Relaxed structures: Hf2TiSiO8

One point defect at a time was put into Hf2TiSiO8: O vacancy (site 2 of 4); O vacancy (site 3 of 4). The perfect cell has 24 atoms. Its lattice was held, and the atoms relaxed.

Hf2TiSiO8 (Cmm2), relaxed in PBE (VASP):
{"group": "Cmm2", "cell": {"a": 6.545, "b": 6.599, "c": 6.093}, "sites": [["Hf", "2a", 0, 0, 0.7561], ["Hf", "2b", 0, 0.5, 0.4926], ["O", "4d", 0.1833, 0, 0.4676], ["O", "4d", 0.1904, 0, 0.0291], ["O", "4e", 0, 0.2887, 0.2377], ["O", "4e", 0, 0.3103, 0.7615], ["Si", "2a", 0, 0, 0.2458], ["Ti", "2b", 0, 0.5, 0.0139]]}

A neutral O vacancy (site 2 of 4) in Hf2TiSiO8 (Cmm2), 24-atom cell, relaxed in PBE (VASP):
23
Lattice="6.5451 0 0 0 -6.5992 0 -3.2725 3.2996 -6.0928" pbc="T T T"
Ti -0.432 -3.3 -6.003
O 0.206 -2.035 -4.667
Hf 0.077 0 -4.683
O 0.206 2.035 -4.667
O 3.259 -1.274 -4.628
O 3.259 1.274 -4.628
Hf 3.431 -3.3 -4.428
Hf -0.006 -3.3 -3.006
O 1.295 0 -2.961
O -1.146 0 -2.925
Hf 3.36 0 -2.91
O 2.08 -3.3 -2.8
O 4.48 -3.3 -2.735
Si 0.141 0 -1.756
O -0.064 -4.797 -1.515
Si 3.223 -3.3 -1.457
O -0.064 -1.802 -1.515
O 3.242 -5.216 -1.399
O 3.242 -1.383 -1.399
O 4.543 -3.3 -0.218
O 0.938 0 -0.239
Ti -0.031 -3.3 -0.067
O 2.004 -3.3 -0.145

A neutral O vacancy (site 3 of 4) in Hf2TiSiO8 (Cmm2), 24-atom cell, relaxed in PBE (VASP):
23
Lattice="6.5451 0 0 0 -6.5992 0 -3.2725 3.2996 -6.0928" pbc="T T T"
O 0 -2.04 -4.658
Hf 3.273 -3.319 -4.607
O 3.273 -1.3 -4.626
Hf 0 0.003 -4.626
O 3.273 1.233 -4.583
O 0 2.068 -4.574
Hf 0 -3.224 -2.968
O 2.059 -3.266 -2.853
O 4.486 -3.266 -2.853
Hf 3.273 -0.055 -2.949
O -1.179 -0.087 -2.832
O 1.179 -0.087 -2.832
O 3.273 -5.178 -1.484
O 0 -4.693 -1.524
Si 3.273 -3.301 -1.514
O 3.273 -1.455 -1.461
Si 0 0.232 -1.518
O 2.001 -3.26 -0.185
O 4.544 -3.26 -0.185
O 1.217 -0.071 -0.23
O 5.329 -0.071 -0.23
Ti 3.273 -0.035 -0.074
Ti 0 -3.258 -0.018
